Relaxed structures: MnAu2Ag6

Films of MnAu2Ag6 with (001) faces were cut to different thicknesses. Each has the bulk's composition, and bare surfaces. Indices refer to the conventional cell of the ordered crystal (C2/m). The in-plane lattice was held at the bulk's, and all atoms relaxed.

The (001) surface of MnAu2Ag6 (C2/m), 6.0 Å film, spin-polarized, relaxed in PBEsol:
9
Lattice="3.9692 0 0 -1.9846 6.1771 0 0 0 17.0292" pbc="T T F"
Ag 1.985 2.116 6.515
Ag 1.985 6.146 6.515
Au 0 4.131 6.648
Ag 1.985 0.054 8.515
Ag 0 2.031 8.515
Mn 1.985 4.131 8.515
Au 0 4.131 10.381
Ag 1.985 2.116 10.514
Ag 1.985 6.146 10.514

The (001) surface of MnAu2Ag6 (C2/m), 6.0 Å film, spin-polarized, relaxed in r2SCAN:
9
Lattice="4.0066 0 0 -2.0033 6.2918 0 0 0 17.0292" pbc="T T F"
Ag 2.003 2.154 6.488
Ag 2.003 6.261 6.488
Au 0 4.208 6.634
Ag 2.003 0.068 8.515
Ag 0 2.056 8.515
Mn 2.003 4.208 8.515
Au 0 4.208 10.396
Ag 2.003 2.154 10.542
Ag 2.003 6.261 10.542

The (001) surface of MnAu2Ag6 (C2/m), 12.1 Å film, spin-polarized, relaxed in PBEsol:
18
Lattice="3.9692 0 0 -1.9846 6.1771 0 0 0 23.0764" pbc="T T F"
Ag 1.985 2.107 6.527
Ag 1.985 6.152 6.529
Au 0 4.13 6.634
Ag 1.985 0.025 8.517
Ag 0 2.054 8.504
Mn 1.985 4.13 8.518
Ag 0 0.015 10.532
Ag 1.985 2.082 10.523
Au 0 4.123 10.455
Ag 1.985 0.024 12.545
Au 0 2.093 12.622
Ag 1.985 4.134 12.553
Ag 0 0.014 14.559
Mn 1.985 2.086 14.558
Ag 0 4.163 14.573
Au 0 2.086 16.443
Ag 1.985 0.064 16.547
Ag 1.985 4.109 16.55

The (001) surface of MnAu2Ag6 (C2/m), 18.1 Å film, spin-polarized, relaxed in PBEsol:
27
Lattice="3.9692 0 0 -1.9846 6.1771 0 0 0 29.1237" pbc="T T F"
Ag 1.985 2.113 6.519
Ag 1.985 6.159 6.523
Au 0 4.138 6.628
Ag 1.985 0.033 8.512
Ag 0 2.06 8.499
Mn 1.985 4.137 8.512
Ag 0 0.019 10.529
Ag 1.985 2.087 10.524
Au 0 4.13 10.451
Ag 1.985 0.022 12.549
Au 0 2.094 12.61
Ag 1.985 4.138 12.554
Ag 0 0.033 14.553
Mn 1.985 2.085 14.562
Ag 0 4.137 14.57
Au 0 2.076 16.513
Ag 1.985 0.032 16.57
Ag 1.985 4.148 16.575
Ag 1.985 2.083 18.6
Ag 0 4.151 18.595
Au 0 0.04 18.673
Mn 1.985 0.033 20.612
Ag 0 2.11 20.625
Ag 1.985 4.137 20.611
Au 0 0.032 22.495
Ag 1.985 2.057 22.605
Ag 0 4.188 22.601

The (001) surface of MnAu2Ag6 (C2/m), 18.1 Å film, spin-polarized, relaxed in r2SCAN:
27
Lattice="4.0066 0 0 -2.0033 6.2918 0 0 0 29.1237" pbc="T T F"
Ag 2.003 2.144 6.417
Ag 2.003 6.27 6.42
Au 0 4.21 6.542
Ag 2.003 0.043 8.434
Ag 0 2.082 8.422
Mn 2.003 4.207 8.448
Au 0 4.205 10.391
Ag 0 0.021 10.482
Ag 2.003 2.118 10.482
Ag 2.003 0.015 12.518
Ag 2.003 4.213 12.521
Au 0 2.128 12.594
Ag 0 0.02 14.554
Mn 2.003 2.124 14.562
Ag 0 4.228 14.57
Au 0 2.12 16.529
Ag 2.003 0.034 16.603
Ag 2.003 4.233 16.606
Ag 2.003 2.129 18.642
Ag 0 4.226 18.641
Au 0 0.042 18.733
Mn 2.003 0.04 20.676
Ag 0 2.165 20.702
Ag 2.003 4.204 20.69
Au 0 0.037 22.581
Ag 2.003 2.104 22.707
Ag 0 4.269 22.704
